Relaxed structures: TiW2NbSe8

The amount of In in TiW2NbSe8 was varied, by putting it in place of one W atom in cells of 48 and 24 atoms. In each cell the atoms and the lattice relaxed.

TiW2NbSe8 (P-6m2), relaxed in optPBE-vdW (VASP):
{"group": "P-6m2", "cell": {"a": 3.419, "c": 26.586}, "sites": [["Nb", "1a", 0, 0, 0], ["Se", "2g", 0, 0, 0.188], ["Se", "2g", 0, 0, 0.3129], ["Se", "2h", "1/3", "2/3", 0.0644], ["Se", "2h", "1/3", "2/3", 0.438], ["Ti", "1b", 0, 0, 0.5], ["W", "2h", "1/3", "2/3", 0.2504]]}

In substituting for W in TiW2NbSe8 (P-6m2), 12.5% In, relaxed in r2SCAN+rVV10 (our DFT code):
{"group": "P3m1", "cell": {"a": 6.846, "c": 25.862}, "sites": [["In", "1a", 0, 0, 0.7498], ["Nb", "1b", "1/3", "2/3", 0], ["Nb", "3d", 0.3451, 0.1726, 0.9998], ["Se", "1a", 0, 0, 0.0626], ["Se", "1a", 0, 0, 0.4379], ["Se", "1a", 0, 0, 0.5627], ["Se", "1a", 0, 0, 0.937], ["Se", "1b", "1/3", "2/3", 0.1878], ["Se", "1b", "1/3", "2/3", 0.3132], ["Se", "1b", "1/3", "2/3", 0.6881], ["Se", "1b", "1/3", "2/3", 0.811], ["Se", "3d", 0.0007, 0.5003, 0.5624], ["Se", "3d", 0.0019, 0.5009, 0.0653], ["Se", "3d", 0.0025, 0.5012, 0.9345], ["Se", "3d", 0.3332, 0.1666, 0.1877], ["Se", "3d", 0.3334, 0.1667, 0.3132], ["Se", "3d", 0.3512, 0.1756, 0.6844], ["Se", "3d", 0.3518, 0.1759, 0.8149], ["Se", "3d", 0.5003, 0.0005, 0.4376], ["Ti", "1b", "1/3", "2/3", 0.4993], ["Ti", "3d", 0.3334, 0.1667, 0.5003], ["W", "1a", 0, 0, 0.2505], ["W", "3d", 0.5, 0.0001, 0.2505], ["W", "3d", 0.5043, 0.0087, 0.7496]]}

In substituting for W in TiW2NbSe8 (P-6m2), 12.5% In, relaxed in rVV10 (our DFT code):
{"group": "P3m1", "cell": {"a": 6.941, "c": 25.916}, "sites": [["In", "1a", 0, 0, 0.7495], ["Nb", "1b", "1/3", "2/3", 0.0002], ["Nb", "3d", 0.3357, 0.1678, 0.9998], ["Se", "1a", 0, 0, 0.0652], ["Se", "1a", 0, 0, 0.4373], ["Se", "1a", 0, 0, 0.5638], ["Se", "1a", 0, 0, 0.9344], ["Se", "1b", "1/3", "2/3", 0.1871], ["Se", "1b", "1/3", "2/3", 0.3147], ["Se", "1b", "1/3", "2/3", 0.6865], ["Se", "1b", "1/3", "2/3", 0.8118], ["Se", "3d", 0, 0.5, 0.0659], ["Se", "3d", 0.0011, 0.5005, 0.934], ["Se", "3d", 0.0014, 0.5007, 0.5631], ["Se", "3d", 0.3333, 0.1667, 0.187], ["Se", "3d", 0.3334, 0.1667, 0.3147], ["Se", "3d", 0.3523, 0.1761, 0.6827], ["Se", "3d", 0.3531, 0.1766, 0.8158], ["Se", "3d", 0.5006, 0.0013, 0.4366], ["Ti", "1b", "1/3", "2/3", 0.4981], ["Ti", "3d", 0.3334, 0.1667, 0.5006], ["W", "1a", 0, 0, 0.2509], ["W", "3d", 0.5, 0.0001, 0.2509], ["W", "3d", 0.504, 0.008, 0.7491]]}

In substituting for W in TiW2NbSe8 (P-6m2), 12.5% In, relaxed in optPBE-vdW (VASP):
{"group": "P3m1", "cell": {"a": 6.921, "c": 26.466}, "sites": [["In", "1a", 0, 0, 0.7498], ["Nb", "1b", "1/3", "2/3", 0], ["Nb", "3d", 0.3416, 0.1708, 0.9998], ["Se", "1a", 0, 0, 0.0624], ["Se", "1a", 0, 0, 0.4386], ["Se", "1a", 0, 0, 0.5622], ["Se", "1a", 0, 0, 0.9371], ["Se", "1b", "1/3", "2/3", 0.1883], ["Se", "1b", "1/3", "2/3", 0.3127], ["Se", "1b", "1/3", "2/3", 0.6884], ["Se", "1b", "1/3", "2/3", 0.8108], ["Se", "3d", 0.0008, 0.5004, 0.5618], ["Se", "3d", 0.0012, 0.5006, 0.0644], ["Se", "3d", 0.0018, 0.5009, 0.9353], ["Se", "3d", 0.3333, 0.1666, 0.1882], ["Se", "3d", 0.3334, 0.1667, 0.3127], ["Se", "3d", 0.3524, 0.1762, 0.6849], ["Se", "3d", 0.3528, 0.1764, 0.8144], ["Se", "3d", 0.5003, 0.0007, 0.4382], ["Ti", "1b", "1/3", "2/3", 0.499], ["Ti", "3d", 0.3334, 0.1667, 0.5004], ["W", "1a", 0, 0, 0.2504], ["W", "3d", 0.5, 0.0001, 0.2504], ["W", "3d", 0.5036, 0.0072, 0.7496]]}

In substituting for W in TiW2NbSe8 (P-6m2), 25% In, relaxed in r2SCAN+rVV10 (our DFT code):
24
Lattice="1.7101 2.9621 0 -3.4203 0 0 0 0 52.1836" pbc="T T T"
Se -1.71 0.987 1.611
Se 0 0 4.785
W -1.71 0.987 6.406
Se 0 0 8.03
Se -1.71 0.987 11.246
Ti 0 0 12.865
Se -1.71 0.987 14.478
Se 0 0 17.731
In -1.71 0.987 19.578
Se 0 0 21.424
Se -1.71 0.987 24.594
Nb 0 0 26.269
Se -1.71 0.987 27.95
Se 0 0 31.129
W -1.71 0.987 32.752
Se 0 0 34.374
Se -1.71 0.987 37.58
Ti 0 0 39.196
Se -1.71 0.987 40.811
Se 0 0 44.021
W -1.71 0.987 45.644
Se 0 0 47.266
Se -1.71 0.987 50.44
Nb 0 0 52.117

In substituting for W in TiW2NbSe8 (P-6m2), 25% In, relaxed in rVV10 (our DFT code):
24
Lattice="1.7346 3.0045 0 -3.4693 0 0 0 0 52.2106" pbc="T T T"
Se -1.735 1.001 1.642
Se 0 0 4.772
W -1.735 1.001 6.425
Se 0 0 8.08
Se -1.735 1.001 11.232
Ti 0 0 12.875
Se -1.735 1.001 14.512
Se 0 0 17.673
In -1.735 1.001 19.575
Se 0 0 21.477
Se -1.735 1.001 24.574
Nb 0 0 26.277
Se -1.735 1.001 27.987
Se 0 0 31.12
W -1.735 1.001 32.775
Se 0 0 34.428
Se -1.735 1.001 37.578
Ti 0 0 39.216
Se -1.735 1.001 40.855
Se 0 0 44.004
W -1.735 1.001 45.657
Se 0 0 47.311
Se -1.735 1.001 50.44
Nb 0 0 52.146

In substituting for W in TiW2NbSe8 (P-6m2), 25% In, relaxed in optPBE-vdW (VASP):
24
Lattice="1.7295 2.9955 0 -3.4589 0 0 0 0 53.3961" pbc="T T T"
Se -1.729 0.999 1.633
Se 0 0 4.918
W -1.729 0.999 6.564
Se 0 0 8.212
Se -1.729 0.999 11.531
Ti 0 0 13.17
Se -1.729 0.999 14.805
Se 0 0 18.138
In -1.729 0.999 20.028
Se 0 0 21.918
Se -1.729 0.999 25.181
Nb 0 0 26.876
Se -1.729 0.999 28.576
Se 0 0 31.862
W -1.729 0.999 33.509
Se 0 0 35.156
Se -1.729 0.999 38.466
Ti 0 0 40.102
Se -1.729 0.999 41.739
Se 0 0 45.053
W -1.729 0.999 46.701
Se 0 0 48.348
Se -1.729 0.999 51.633
Nb 0 0 53.331
